Relaxed structures: NiTa2Ge2

In NiTa2Ge2, every Ni atom was replaced by Co, Pd or Ir. Each began in the structure of NiTa2Ge2, and the atoms and the lattice relaxed within its symmetry.

CoTa2Ge2 (C2/m), relaxed in PBEsol (GPAW):
{"group": "C2/m", "cell": {"a": 9.5, "b": 3.79, "c": 9.236, "beta": 117.29}, "sites": [["Co", "4i", 0.2103, 0.5, 0.8347], ["Ge", "4i", 0.0356, 0.5, 0.3848], ["Ge", "4i", 0.1525, 0.5, 0.0567], ["Ta", "4i", 0.0126, 0, 0.1771], ["Ta", "4i", 0.1887, 0, 0.6113]]}

PdTa2Ge2 (C2/m), relaxed in PBEsol (GPAW):
{"group": "C2/m", "cell": {"a": 10.743, "b": 3.612, "c": 9.672, "beta": 120.59}, "sites": [["Ge", "4i", 0.0446, 0.5, 0.3991], ["Ge", "4i", 0.1321, 0.5, 0.0528], ["Pd", "4i", 0.1912, 0.5, 0.8378], ["Ta", "4i", 0.0471, 0, 0.1949], ["Ta", "4i", 0.2094, 0, 0.613]]}

IrTa2Ge2 (C2/m), relaxed in PBEsol (GPAW):
{"group": "C2/m", "cell": {"a": 9.48, "b": 4.144, "c": 9.121, "beta": 116.17}, "sites": [["Ge", "4i", 0.0503, 0.5, 0.3893], ["Ge", "4i", 0.146, 0.5, 0.0596], ["Ir", "4i", 0.2166, 0.5, 0.8283], ["Ta", "4i", 0.0026, 0, 0.8217], ["Ta", "4i", 0.1714, 0, 0.6001]]}

PdTa2Ge2 (C2/m), held on the lattice of NiTa2Ge2, relaxed in r2SCAN (VASP):
{"group": "C2/m", "cell": {"a": 9.713, "b": 3.743, "c": 9.3, "beta": 117.87}, "sites": [["Ge", "4i", 0.0434, 0.5, 0.3965], ["Ge", "4i", 0.1375, 0.5, 0.0631], ["Pd", "4i", 0.1992, 0.5, 0.8397], ["Ta", "4i", 0.0282, 0, 0.189], ["Ta", "4i", 0.1934, 0, 0.6048]]}

PdTa2Ge2 (C2/m), held on the lattice of NiTa2Ge2, relaxed in PBEsol (GPAW):
{"group": "C2/m", "cell": {"a": 9.647, "b": 3.751, "c": 9.242, "beta": 117.53}, "sites": [["Ge", "4i", 0.0439, 0.5, 0.3955], ["Ge", "4i", 0.139, 0.5, 0.0643], ["Pd", "4i", 0.2001, 0.5, 0.8386], ["Ta", "4i", 0.025, 0, 0.1868], ["Ta", "4i", 0.1909, 0, 0.6033]]}
